Orthorhombic YLuCu2In4 from first principles

This crystal was built from YNiIn2 (Cmcm) by replacing 50% of the Y by Lu in an ordered pattern, then replacing Ni by Cu.

r2SCAN: meta-GGA DFT (our DFT code), gave the structure
PBEsol: plane-wave DFT (our DFT code), relaxed for itself
MACE-MPA-0: machine-learned potential, relaxed for itself

Computing times, on virtual CPUs of a shared AMD EPYC server
Method | k-points | One run
r2SCAN (our DFT code) | 9×9×5 | 3 min on 1 CPU
r2SCAN (VASP) | 9×9×5 | not given
PBEsol (our DFT code) | 9×9×5 | 1.7 min on 1 CPU
r2SCAN (our DFT code, second run) | 9×9×5 | 1.8 min on 1 CPU
HSE06 (our DFT code) | 7×7×4 | 1.7 min on 6 CPUs
MACE-MPA-0 | n/a | under 1 s on 1 CPU
One run is the wall time to compute the 8-atom cell from scratch, at fixed geometry with those k-points, plus any analysis of its bands, orbitals and charges, which differs between methods.

The density of states is a broadened average over interpolated bands, and can be 20% or more from the value at the Fermi level itself.

The crystal is orthorhombic (Amm2). Its primitive cell in JSON:
{"lattice_angstrom": [[2.1858, -5.3218, 0.0], [2.1858, 5.3218, 0.0], [0.0, 0.0, 7.2189]], "species": ["Cu", "Cu", "Lu", "Y", "In", "In", "In", "In"], "fractional": [[0.2082, 0.7918, 0.25], [0.7899, 0.2101, 0.75], [0.9273, 0.0727, 0.25], [0.0723, 0.9277, 0.75], [0.6381, 0.3619, 0.0488], [0.363, 0.637, 0.9538], [0.363, 0.637, 0.5462], [0.6381, 0.3619, 0.4512]]}

Property | Method and value
Formation energy (eV/atom) | r2SCAN gives −0.405, PBEsol gives −0.357, MACE-MPA-0 gives −0.328
Volume per atom (Å³) | r2SCAN gives 20.99, PBEsol gives 20.45, MACE-MPA-0 gives 21.39
Bulk modulus (GPa) | MACE-MPA-0 gives 72
Density of states at E_F (states/eV per atom) | r2SCAN gives 0.38, PBEsol gives 0.41

It has no band gap in r2SCAN. It has none in HSE06 either.

At 0 K, MACE-MPA-0 finds no imaginary vibration in a supercell of 64 atoms.